Relaxed structures from a DFT study of interstitial Ta in InSb (F-43m)

They can include metastable forms and reference structures, such as a clean host or a free molecule. Learned potentials proposed many of the starting structures, and made any amorphous part.

A periodic cell (27 In, 27 Sb and 1 Ta atoms, charge -3), relaxed in DD-RSH-CAM:
55
Lattice="9.7811 0 -9.7811 0 9.7811 -9.7811 9.7811 9.7811 0" pbc="T T T"
Sb 11.276 11.154 -18.134
Sb 14.757 14.472 -17.996
Sb 17.843 17.954 -17.919
In 9.838 6.624 -16.335
In 10.125 13.014 -16.195
In 16.353 12.965 -16.171
In 13.43 15.96 -16.054
Sb 11.477 8.276 -14.709
Sb 8.183 11.477 -14.674
Sb 14.395 11.548 -14.741
Sb 18.03 14.743 -14.697
Sb 14.815 18.007 -14.575
In 12.097 13.427 -14.073
In 16.13 10.062 -13.059
Ta 12.697 16.164 -13.135
In 13.03 6.577 -13.041
In 9.794 9.848 -12.991
In 6.674 13.209 -13.006
In 9.725 3.287 -12.939
In 6.666 6.58 -12.934
In 3.372 9.833 -12.918
Sb 14.798 14.123 -12.359
In 9.859 17.006 -12.167
Sb 11.463 4.895 -11.359
Sb 14.662 8.237 -11.415
Sb 5.123 11.446 -11.368
Sb 11.428 11.584 -11.376
Sb 17.804 11.527 -11.296
Sb 8.312 8.145 -11.242
Sb 8.302 14.755 -11.229
In 12.204 14.517 -10.935
Sb 12.45 17.781 -10.832
In 6.357 3.672 -9.848
In 16.231 6.51 -9.769
In 12.981 9.817 -9.776
In 3.22 12.852 -9.807
In 9.927 6.494 -9.555
In 6.498 9.637 -9.628
In 9.636 12.842 -9.514
Sb 4.749 7.789 -8.399
Sb 14.639 11.553 -8.223
Sb 11.409 14.652 -8.172
Sb 8.25 4.801 -8.007
Sb 11.718 8.031 -7.948
Sb 8.143 11.156 -7.89
In 3.416 9.711 -6.777
In 6.511 0.18 -6.58
In 3.251 3.281 -6.452
In 6.625 6.619 -6.513
In 9.963 9.586 -6.315
Sb 10.715 6.444 -5.156
Sb 4.935 4.96 -4.877
Sb 11.444 11.418 -4.741
Sb 8.11 8.229 -4.624
In 9.662 9.475 -0.341

A periodic cell (27 In, 27 Sb and 1 Ta atoms, charge +5), relaxed in DD-RSH-CAM:
55
Lattice="9.7811 0 -9.7811 0 9.7811 -9.7811 9.7811 9.7811 0" pbc="T T T"
Sb 14.694 14.639 -17.951
Sb 11.496 11.399 -17.917
Sb 17.929 17.828 -17.935
In 13.024 9.729 -16.252
In 16.291 13.045 -16.293
Sb 14.699 11.377 -14.703
Sb 17.946 14.641 -14.701
Sb 11.43 8.11 -14.649
Sb 8.167 11.399 -14.57
Sb 11.455 14.712 -14.631
Sb 14.624 17.884 -14.629
In 6.706 6.558 -13.037
In 9.833 9.727 -13.046
In 13.047 12.865 -13.033
Ta 13.039 16.283 -13.046
Sb 17.913 11.396 -11.512
Sb 14.63 14.72 -11.455
Sb 11.46 17.885 -11.458
Sb 11.421 4.877 -11.428
Sb 14.648 8.104 -11.438
Sb 8.186 8.205 -11.35
Sb 4.943 11.433 -11.355
Sb 11.385 11.376 -11.376
Sb 8.142 14.64 -11.386
In 13.032 3.284 -9.81
In 9.827 6.496 -9.83
In 13.059 9.722 -9.828
In 9.794 13.043 -9.786
In 6.56 9.818 -9.741
In 9.636 0.145 -9.641
In 6.66 3.134 -9.646
In 3.272 6.559 -9.59
Sb 11.35 8.202 -8.191
Sb 14.583 11.396 -8.17
Sb 8.153 4.989 -8.149
Sb 4.951 8.21 -8.11
Sb 8.154 11.476 -8.147
Sb 11.39 14.641 -8.135
In 6.67 0.149 -6.661
In 13.038 6.558 -6.71
In 9.647 3.134 -6.648
In 9.748 9.812 -6.553
In 3.267 3.281 -6.493
In 0.037 6.517 -6.485
In 6.476 6.499 -6.474
Sb 4.88 4.876 -4.88
Sb 8.117 8.2 -4.95
Sb 11.364 11.427 -4.941
In 3.268 0.194 -3.257
In 0.028 3.285 -3.261
In 6.494 3.287 -3.259
In 3.259 6.478 -3.266
In 9.603 6.558 -3.264
In 6.472 9.722 -3.252
In 6.485 6.513 -0.041

A periodic cell (27 In, 27 Sb and 1 Ta atoms, charge -2, net moment 1 μB), relaxed in DD-RSH-CAM:
55
Lattice="9.7811 0 -9.7811 0 9.7811 -9.7811 9.7811 9.7811 0" pbc="T T T"
In 16.23 16.268 -19.515
Sb 11.323 11.151 -18.13
Sb 14.699 14.493 -17.949
Sb 17.841 17.947 -17.902
In 10.177 12.999 -16.189
In 16.31 12.958 -16.171
In 13.314 16.216 -16.236
Sb 11.456 8.236 -14.703
Sb 8.222 11.498 -14.659
Sb 14.441 11.454 -14.723
Sb 18.023 14.69 -14.709
Sb 14.827 17.985 -14.576
In 12.295 13.405 -14.159
Ta 12.816 16.188 -13.125
In 9.763 3.276 -12.953
In 13.045 6.584 -13.028
In 9.777 9.81 -12.995
In 16.177 10.01 -13.008
In 6.723 13.242 -12.99
In 6.647 6.489 -12.947
In 3.402 9.858 -12.908
Sb 14.707 14.128 -12.256
In 9.863 17.153 -12.144
Sb 11.472 4.896 -11.367
Sb 14.664 8.225 -11.376
Sb 5.16 11.462 -11.363
Sb 11.392 11.591 -11.427
Sb 8.262 8.107 -11.277
Sb 17.814 11.565 -11.301
Sb 8.359 14.789 -11.209
In 11.897 14.59 -11.014
Sb 12.509 17.778 -10.839
In 6.402 3.695 -9.807
In 12.996 9.894 -9.806
In 3.237 12.865 -9.821
In 9.89 6.471 -9.598
In 6.457 9.58 -9.646
In 9.596 12.774 -9.507
Sb 4.743 7.741 -8.364
Sb 14.67 11.561 -8.218
Sb 11.368 14.601 -8.181
Sb 8.29 4.796 -7.969
Sb 11.602 8.14 -8.046
Sb 8.063 11.124 -7.896
In 3.393 9.658 -6.76
In 6.55 0.203 -6.571
In 0.047 6.592 -6.563
In 3.289 3.301 -6.462
In 6.644 6.605 -6.497
In 9.923 9.641 -6.313
Sb 10.739 6.27 -5.083
Sb 4.953 4.966 -4.854
Sb 11.477 11.421 -4.76
Sb 8.143 8.216 -4.628
In 9.64 9.53 -0.287

A periodic cell (27 In, 27 Sb and 1 Ta atoms, net moment 1 μB), relaxed in DD-RSH-CAM:
55
Lattice="9.7811 0 -9.7811 0 9.7811 -9.7811 9.7811 9.7811 0" pbc="T T T"
Sb 14.735 14.565 -18.025
Sb 11.329 11.38 -17.945
Sb 17.825 18.013 -17.909
In 13.178 16.257 -16.437
In 9.798 6.719 -16.32
Sb 14.689 11.333 -14.757
Sb 11.588 14.648 -14.752
Sb 18.162 14.585 -14.821
Sb 11.479 8.249 -14.659
Sb 8.154 11.477 -14.596
Sb 14.796 17.748 -14.586
In 6.985 6.483 -13.103
In 13.258 13.042 -13.076
In 13.056 6.552 -13.036
In 16.311 9.84 -13.008
In 9.892 9.904 -13.005
In 6.558 13.139 -12.948
Ta 12.736 16.393 -12.911
In 9.956 16.657 -12.804
Sb 14.813 14.944 -11.585
Sb 4.888 11.367 -11.496
Sb 11.457 4.908 -11.387
Sb 14.66 8.208 -11.393
Sb 8.268 8.267 -11.356
Sb 17.887 11.511 -11.379
Sb 11.457 11.6 -11.354
Sb 8.247 14.799 -11.37
Sb 2.41 8.361 -10.664
In 11.812 15.104 -10.637
In 6.491 3.425 -9.75
In 9.84 6.549 -9.754
In 16.283 6.542 -9.784
In 6.273 9.571 -9.793
In 13.019 9.839 -9.777
In 3.231 12.929 -9.812
In 9.53 12.905 -9.64
Sb 4.567 7.816 -8.403
Sb 7.954 11.165 -8.154
Sb 14.645 11.5 -8.16
Sb 8.137 5.027 -8.095
Sb 11.458 8.183 -8.104
Sb 11.205 14.541 -8.005
In 3.322 9.714 -6.699
In 6.469 0.125 -6.467
In 9.728 3.288 -6.544
In 6.443 6.714 -6.54
In 9.755 9.768 -6.481
In 6.563 13.004 -6.519
In 3.303 3.314 -6.447
Sb 4.948 4.958 -4.861
Sb 11.431 11.39 -4.899
Sb 8.165 8.172 -4.788
In 12.987 9.689 -3.319
In 0.076 3.24 -3.215
In 9.732 9.702 -0.113

A periodic cell (27 In, 27 Sb and 1 Ta atoms, charge +1, net moment 4 μB), relaxed in DD-RSH-CAM:
55
Lattice="9.7811 0 -9.7811 0 9.7811 -9.7811 9.7811 9.7811 0" pbc="T T T"
In 13.036 13.088 -19.477
In 16.326 16.292 -19.466
Sb 11.422 11.398 -17.918
Sb 17.899 18.013 -17.9
Sb 14.709 14.641 -17.774
In 9.889 13.11 -16.299
In 19.456 16.288 -16.321
In 13.179 16.488 -16.188
Sb 11.374 8.084 -14.696
Sb 14.689 11.3 -14.686
Sb 17.768 14.636 -14.701
Sb 14.671 18.312 -14.678
Sb 8.225 11.538 -14.645
Ta 14.65 14.286 -14.634
Sb 11.587 14.668 -14.628
In 16.16 16.48 -13.174
In 9.711 9.707 -13.113
In 13.028 6.518 -13.028
In 19.476 13.087 -13.032
In 9.883 16.297 -13.006
In 12.898 12.739 -12.905
Sb 14.617 14.648 -11.569
Sb 11.41 4.872 -11.41
Sb 8.117 8.087 -11.443
Sb 14.697 8.088 -11.383
Sb 17.919 11.397 -11.419
Sb 4.923 11.527 -11.352
Sb 8.184 14.715 -11.378
Sb 11.434 18.024 -11.428
Sb 11.299 11.211 -11.309
In 16.304 13.104 -9.877
In 13.004 16.289 -9.873
In 9.773 0.018 -9.77
In 9.782 6.493 -9.785
In 6.45 9.708 -9.845
In 9.781 13.043 -9.78
In 13.118 9.718 -9.723
Sb 8.251 11.217 -8.261
Sb 8.161 4.871 -8.156
Sb 4.866 8.08 -8.188
Sb 14.645 11.537 -8.219
Sb 11.372 14.711 -8.175
Sb 11.44 8.099 -8.137
In 6.666 12.774 -6.664
In 6.58 0.254 -6.577
In 3.233 9.707 -6.552
In 3.248 3.341 -6.535
In 6.543 6.519 -6.539
In 9.85 9.716 -6.46
Sb 4.896 4.927 -4.892
Sb 8.197 8.085 -4.873
Sb 11.348 11.53 -4.921
In 3.2 0.241 -3.205
In 6.542 3.34 -3.244
In 6.562 9.706 -3.235

A periodic cell (27 In, 27 Sb and 1 Ta atoms, charge +2, net moment 1 μB), relaxed in DD-RSH-CAM:
55
Lattice="9.7811 0 -9.7811 0 9.7811 -9.7811 9.7811 9.7811 0" pbc="T T T"
In 16.313 16.313 -19.552
Sb 14.699 14.608 -17.976
Sb 11.454 11.47 -17.885
Sb 17.933 17.951 -17.93
In 9.774 6.533 -16.304
Sb 14.806 17.858 -14.806
Sb 11.412 8.125 -14.671
Sb 14.706 11.332 -14.707
Sb 17.973 14.607 -14.696
Sb 8.212 11.477 -14.638
Sb 11.553 14.742 -14.533
In 6.66 6.524 -13.093
In 9.771 9.742 -13.067
In 13.046 12.813 -13.038
Ta 13.039 16.492 -13.045
In 13.038 19.456 -13.043
Sb 4.855 11.357 -11.454
Sb 14.535 14.731 -11.545
Sb 11.413 4.897 -11.413
Sb 14.676 8.124 -11.409
Sb 8.146 8.165 -11.391
Sb 11.377 11.334 -11.376
Sb 17.881 11.469 -11.441
Sb 8.105 14.606 -11.386
Sb 11.261 17.854 -11.293
In 6.523 3.342 -9.768
In 9.791 6.521 -9.792
In 13.072 9.742 -9.769
In 6.508 9.81 -9.794
In 9.782 13.021 -9.779
In 9.695 0.198 -9.681
In 3.196 6.534 -9.643
Sb 4.91 8.164 -8.157
Sb 8.152 11.402 -8.151
Sb 14.637 11.464 -8.194
Sb 8.155 4.933 -8.15
Sb 11.393 8.162 -8.149
Sb 11.384 14.611 -8.107
In 13.106 6.53 -6.666
In 6.623 0.2 -6.606
In 3.266 3.24 -6.473
In 9.797 3.349 -6.523
In 6.507 6.516 -6.515
In 3.234 9.741 -6.531
In 9.795 9.804 -6.509
In 6.521 13.018 -6.519
Sb 4.887 4.894 -4.889
Sb 8.15 8.161 -4.915
Sb 11.445 11.356 -4.854
In 6.477 3.238 -3.273
In 3.264 6.511 -3.258
In 0.046 3.24 -3.248
In 9.63 6.518 -3.212
In 6.535 9.742 -3.231
In 3.258 3.241 -0.05

A periodic cell (27 In and 27 Sb atoms), relaxed in HSE06:
54
Lattice="9.7811 0 -9.7811 0 9.7811 -9.7811 9.7811 9.7811 0" pbc="T T T"
Sb 11.418 11.409 -17.929
Sb 14.682 14.656 -17.937
Sb 17.933 17.926 -17.931
In 9.789 13.04 -16.299
In 13.056 16.288 -16.303
In 16.304 19.556 -16.3
Sb 11.429 8.139 -14.69
Sb 8.158 11.403 -14.675
Sb 14.691 11.412 -14.686
Sb 11.413 14.675 -14.67
Sb 17.938 14.657 -14.679
Sb 14.671 17.927 -14.671
In 9.799 9.767 -13.06
In 13.061 13.045 -13.058
In 16.303 16.287 -13.052
In 6.531 13.037 -13.046
Sb 11.427 4.87 -11.424
Sb 8.17 8.129 -11.432
Sb 14.693 8.14 -11.427
Sb 4.905 11.402 -11.416
Sb 11.432 11.398 -11.432
Sb 17.934 11.409 -11.413
Sb 8.158 14.667 -11.414
Sb 14.671 14.675 -11.41
Sb 11.409 17.941 -11.406
In 9.777 0.005 -9.77
In 3.26 6.531 -9.774
In 9.796 6.498 -9.793
In 6.547 9.765 -9.804
In 13.063 9.768 -9.798
In 3.273 13.027 -9.784
In 9.808 13.036 -9.806
In 16.302 13.039 -9.784
In 6.528 16.292 -9.78
Sb 8.159 4.882 -8.157
Sb 11.434 8.13 -8.171
Sb 4.911 8.154 -8.161
Sb 8.181 11.394 -8.182
Sb 14.676 11.403 -8.156
Sb 11.415 14.667 -8.155
In 3.268 3.256 -6.526
In 6.533 6.518 -6.529
In 3.281 9.78 -6.529
In 9.808 9.767 -6.547
In 6.542 13.031 -6.538
In 9.783 16.293 -6.524
Sb 4.903 4.884 -4.901
Sb 8.164 8.156 -4.91
Sb 11.416 11.403 -4.903
In 3.262 0.001 -3.26
In 3.272 6.512 -3.268
In 9.778 6.533 -3.257
In 6.537 9.781 -3.274
In 9.786 13.028 -3.269

A periodic cell (27 In, 27 Sb and 1 Ta atoms, charge +1, net moment 2 μB), relaxed in HSE06:
55
Lattice="9.7811 0 -9.7811 0 9.7811 -9.7811 9.7811 9.7811 0" pbc="T T T"
In 13.04 13.042 -19.505
In 16.244 16.276 -19.475
Sb 11.386 11.425 -17.904
Sb 17.9 17.934 -17.923
Sb 14.773 14.505 -17.736
In 13.083 9.873 -16.274
In 9.789 13.068 -16.272
In 19.449 16.274 -16.263
In 16.271 19.529 -16.291
Sb 14.887 11.604 -14.874
Sb 17.702 14.509 -14.795
Sb 11.42 8.139 -14.725
Sb 8.111 11.422 -14.684
Sb 11.368 14.793 -14.634
Sb 14.614 17.877 -14.639
Ta 14.471 14.482 -14.505
In 9.764 9.755 -13.148
In 16.275 9.864 -13.085
In 19.477 13.047 -13.067
In 6.528 6.545 -12.973
In 13.017 6.532 -13.042
In 12.869 12.908 -12.953
Sb 8.22 8.102 -11.46
Sb 11.417 4.84 -11.443
Sb 14.699 8.138 -11.445
Sb 11.354 11.3 -11.393
Sb 4.878 11.424 -11.415
Sb 17.897 11.424 -11.399
Sb 8.092 14.706 -11.415
Sb 14.587 14.742 -11.407
Sb 11.355 17.988 -11.374
In 6.489 9.694 -9.897
In 9.885 13.163 -9.911
In 9.773 6.411 -9.8
In 13.121 9.766 -9.8
In 16.249 13.056 -9.81
In 9.734 0.043 -9.741
In 3.201 6.609 -9.735
Sb 8.493 11.153 -8.521
Sb 11.433 8.11 -8.262
Sb 8.113 4.871 -8.143
Sb 4.892 8.193 -8.137
Sb 14.656 11.419 -8.133
Sb 11.387 14.703 -8.115
In 6.889 12.624 -6.912
In 12.958 6.561 -6.572
In 3.248 3.273 -6.517
In 6.508 6.532 -6.533
In 9.88 9.698 -6.521
Sb 4.874 4.913 -4.897
Sb 8.112 8.201 -4.927
Sb 11.388 11.428 -4.902
In 6.495 3.271 -3.27
In 9.704 6.629 -3.222
In 12.986 9.798 -3.232

A periodic cell (27 In, 27 Sb and 1 Ta atoms, charge +1, net moment 2 μB), relaxed in DD-RSH-CAM:
55
Lattice="9.7811 0 -9.7811 0 9.7811 -9.7811 9.7811 9.7811 0" pbc="T T T"
In 13.036 13.032 -19.517
In 16.241 16.271 -19.484
Sb 11.39 11.416 -17.907
Sb 17.901 17.922 -17.925
Sb 14.723 14.542 -17.76
In 13.089 9.866 -16.277
In 9.802 13.069 -16.273
In 19.457 16.27 -16.26
In 16.273 19.522 -16.292
Sb 14.87 11.58 -14.853
Sb 17.724 14.543 -14.75
Sb 11.429 8.132 -14.734
Sb 8.117 11.421 -14.694
Sb 11.392 14.788 -14.646
Sb 14.621 17.865 -14.643
Ta 14.474 14.467 -14.506
In 9.771 9.752 -13.16
In 16.282 9.853 -13.089
In 19.487 13.036 -13.065
In 13.023 6.524 -13.049
In 6.554 6.571 -12.954
In 12.858 12.888 -12.94
Sb 11.421 4.835 -11.45
Sb 14.708 8.13 -11.455
Sb 8.239 8.137 -11.429
Sb 11.338 11.283 -11.374
Sb 4.874 11.421 -11.421
Sb 17.901 11.415 -11.401
Sb 8.09 14.702 -11.419
Sb 14.601 14.738 -11.43
Sb 11.358 17.976 -11.379
In 6.487 9.715 -9.873
In 9.866 13.155 -9.892
In 9.777 6.407 -9.801
In 13.137 9.763 -9.806
In 16.251 13.058 -9.822
In 9.737 0.031 -9.743
In 3.208 6.59 -9.747
Sb 8.444 11.198 -8.478
Sb 11.406 8.145 -8.279
Sb 8.119 4.86 -8.148
Sb 4.889 8.182 -8.14
Sb 14.667 11.418 -8.137
Sb 11.39 14.7 -8.113
In 6.841 12.715 -6.87
In 12.94 6.59 -6.591
In 3.252 3.267 -6.519
In 6.513 6.524 -6.539
In 9.854 9.722 -6.523
Sb 4.88 4.906 -4.902
Sb 8.116 8.189 -4.927
Sb 11.392 11.425 -4.901
In 6.498 3.264 -3.275
In 9.713 6.609 -3.229
In 12.992 9.786 -3.24
